Relaxed structures: Ga2Al2PAs3

Biaxial strain was applied to Ga2Al2PAs3 in the (001) plane. Positive strain is tensile. Indices refer to the conventional cell of the ordered crystal (P-4m2). The atoms and the rest of the lattice relaxed, so that the only stress is the imposed one.

Ga2Al2PAs3 (P-4m2), -1% biaxial strain in the (001) plane, relaxed in r2SCAN:
{"group": "P-4m2", "cell": {"a": 3.939, "c": 11.324}, "sites": [["Al", "2g", 0, 0.5, 0.1192], ["As", "1d", 0, 0, 0.5], ["As", "2f", 0.5, 0.5, 0.2462], ["Ga", "2g", 0, 0.5, 0.6268], ["P", "1a", 0, 0, 0]]}

Ga2Al2PAs3 (P-4m2), -1% biaxial strain in the (001) plane, relaxed in PBEsol:
{"group": "P-4m2", "cell": {"a": 3.935, "c": 11.312}, "sites": [["Al", "2g", 0, 0.5, 0.119], ["As", "1d", 0, 0, 0.5], ["As", "2f", 0.5, 0.5, 0.2463], ["Ga", "2g", 0, 0.5, 0.6267], ["P", "1a", 0, 0, 0]]}

Ga2Al2PAs3 (P-4m2), -0.5% biaxial strain in the (001) plane, relaxed in r2SCAN:
{"group": "P-4m2", "cell": {"a": 3.959, "c": 11.273}, "sites": [["Al", "2g", 0, 0.5, 0.1191], ["As", "1d", 0, 0, 0.5], ["As", "2f", 0.5, 0.5, 0.246], ["Ga", "2g", 0, 0.5, 0.6268], ["P", "1a", 0, 0, 0]]}

Ga2Al2PAs3 (P-4m2), -0.5% biaxial strain in the (001) plane, relaxed in PBEsol:
{"group": "P-4m2", "cell": {"a": 3.954, "c": 11.258}, "sites": [["Al", "2g", 0, 0.5, 0.1189], ["As", "1d", 0, 0, 0.5], ["As", "2f", 0.5, 0.5, 0.2462], ["Ga", "2g", 0, 0.5, 0.6268], ["P", "1a", 0, 0, 0]]}

Ga2Al2PAs3 (P-4m2), +0.5% biaxial strain in the (001) plane, relaxed in r2SCAN:
{"group": "P-4m2", "cell": {"a": 3.999, "c": 11.17}, "sites": [["Al", "2g", 0, 0.5, 0.1189], ["As", "1d", 0, 0, 0.5], ["As", "2f", 0.5, 0.5, 0.2458], ["Ga", "2g", 0, 0.5, 0.6269], ["P", "1a", 0, 0, 0]]}

Ga2Al2PAs3 (P-4m2), +0.5% biaxial strain in the (001) plane, relaxed in PBEsol:
{"group": "P-4m2", "cell": {"a": 3.994, "c": 11.149}, "sites": [["Al", "2g", 0, 0.5, 0.1187], ["As", "1d", 0, 0, 0.5], ["As", "2f", 0.5, 0.5, 0.2459], ["Ga", "2g", 0, 0.5, 0.627], ["P", "1a", 0, 0, 0]]}

Ga2Al2PAs3 (P-4m2), +1% biaxial strain in the (001) plane, relaxed in r2SCAN:
{"group": "P-4m2", "cell": {"a": 4.019, "c": 11.117}, "sites": [["Al", "2g", 0, 0.5, 0.1188], ["As", "1d", 0, 0, 0.5], ["As", "2f", 0.5, 0.5, 0.2456], ["Ga", "2g", 0, 0.5, 0.627], ["P", "1a", 0, 0, 0]]}

Ga2Al2PAs3 (P-4m2), +1% biaxial strain in the (001) plane, relaxed in PBEsol:
{"group": "P-4m2", "cell": {"a": 4.014, "c": 11.093}, "sites": [["Al", "2g", 0, 0.5, 0.1186], ["As", "1d", 0, 0, 0.5], ["As", "2f", 0.5, 0.5, 0.2457], ["Ga", "2g", 0, 0.5, 0.627], ["P", "1a", 0, 0, 0]]}

Ga2Al2PAs3 (P-4m2), +1% biaxial strain in the (001) plane, other dimensions held, relaxed in r2SCAN:
{"group": "P-4m2", "cell": {"a": 4.019, "c": 11.228}, "sites": [["Al", "2g", 0, 0.5, 0.1189], ["As", "1d", 0, 0, 0.5], ["As", "2f", 0.5, 0.5, 0.2457], ["Ga", "2g", 0, 0.5, 0.627], ["P", "1a", 0, 0, 0]]}

Ga2Al2PAs3 (P-4m2), +1% biaxial strain in the (001) plane, other dimensions held, relaxed in PBEsol:
{"group": "P-4m2", "cell": {"a": 4.014, "c": 11.204}, "sites": [["Al", "2g", 0, 0.5, 0.1187], ["As", "1d", 0, 0, 0.5], ["As", "2f", 0.5, 0.5, 0.2458], ["Ga", "2g", 0, 0.5, 0.627], ["P", "1a", 0, 0, 0]]}
